Relaxed structures: In2Al5

Films of In2Al5 with (100) faces were cut to different thicknesses. Each has the bulk's composition, and bare surfaces. The in-plane lattice was held at the bulk's, and all atoms relaxed.

The (100) surface of In2Al5 (C2/m), 4.5 Å film, relaxed in LDA (GPAW):
7
Lattice="2.9644 0 0 0 9.9691 0 0 0 16.8448" pbc="T T F"
Al 1.482 6.43 6.992
In 0 9.009 7.014
Al 1.482 1.808 7.304
Al 0 4.578 8.422
Al 1.482 7.349 9.541
In 0 0.148 9.831
Al 1.482 2.727 9.853

The (100) surface of In2Al5 (C2/m), 8.9 Å film, relaxed in LDA (GPAW):
14
Lattice="2.9644 0 0 0 9.9691 0 0 0 21.3134" pbc="T T F"
Al 1.482 5.941 6.601
In 0 8.569 6.947
Al 1.482 2.152 7.822
Al 0 4.467 8.335
Al 1.482 7.009 9.128
In 0 0.182 9.527
Al 1.482 3.184 10.393
Al 0 5.567 10.921
In 1.482 8.569 11.787
Al 0 1.742 12.185
Al 1.482 4.284 12.979
Al 0 6.599 13.492
In 1.482 0.181 14.367
Al 0 2.81 14.712

The (100) surface of In2Al5 (C2/m), 13.4 Å film, relaxed in LDA (GPAW):
21
Lattice="2.9644 0 0 0 9.9691 0 0 0 25.782" pbc="T T F"
Al 1.482 6.291 6.545
In 0 8.923 7.167
Al 1.482 2.167 7.72
Al 0 4.575 8.21
Al 1.482 6.99 9.123
In 0 0.423 9.8
Al 1.482 3.193 10.277
Al 0 5.487 10.892
In 1.482 8.278 11.674
Al 0 1.874 12.277
Al 1.482 4.172 12.891
Al 0 6.47 13.505
In 1.482 0.066 14.108
Al 0 2.857 14.89
Al 1.482 5.152 15.505
In 0 7.921 15.982
Al 1.482 1.355 16.659
Al 0 3.77 17.572
Al 1.482 6.177 18.062
In 0 9.391 18.615
Al 1.482 2.053 19.237
